Relaxed structures: LiBC

In LiBC, one Li atom in 18 was replaced by Mg or Ag. All runs used one cell of 54 atoms, in which the atoms and the lattice relaxed.

LiBC (P63/mmc), relaxed in PBE (GPAW) (doubtful):
{"group": "P6_3/mmc", "cell": {"a": 2.751, "c": 7.077}, "sites": [["B", "2c", "1/3", "2/3", 0.25], ["C", "2d", "1/3", "2/3", 0.75], ["Li", "2a", 0, 0, 0]]}

Mg substituting for Li in LiBC (P63/mmc), 1 in 18, relaxed in PBE (GPAW):
{"group": "R-3m", "cell": {"a": 8.273, "c": 21.215}, "sites": [["B", "18h", 0.1089, 0.5544, 0.5831], ["B", "18h", 0.1107, 0.2214, 0.5838], ["B", "18h", 0.1111, 0.2221, 0.2493], ["C", "18h", 0.1108, 0.2216, 0.7509], ["C", "18h", 0.1108, 0.5554, 0.749], ["C", "18h", 0.1111, 0.2221, 0.4166], ["Li", "3b", 0, 0, 0.5], ["Li", "6c", 0, 0, 0.1667], ["Li", "6c", 0, 0, 0.3327], ["Li", "18f", 0, 0.3394, 0], ["Li", "18g", 0, 0.3329, 0.5], ["Mg", "3a", 0, 0, 0]]}

Ag substituting for Li in LiBC (P63/mmc), 1 in 18, relaxed in PBE (GPAW):
{"group": "R-3m", "cell": {"a": 8.269, "c": 21.607}, "sites": [["Ag", "3a", 0, 0, 0], ["B", "18h", 0.11, 0.555, 0.58], ["B", "18h", 0.1108, 0.2217, 0.5822], ["B", "18h", 0.1111, 0.5555, 0.9169], ["C", "18h", 0.1093, 0.5546, 0.7555], ["C", "18h", 0.1109, 0.2219, 0.7498], ["C", "18h", 0.111, 0.5555, 0.0834], ["Li", "3b", 0, 0, 0.5], ["Li", "6c", 0, 0, 0.1691], ["Li", "6c", 0, 0, 0.3341], ["Li", "18f", 0, 0.3343, 0], ["Li", "18g", 0, 0.3308, 0.5]]}
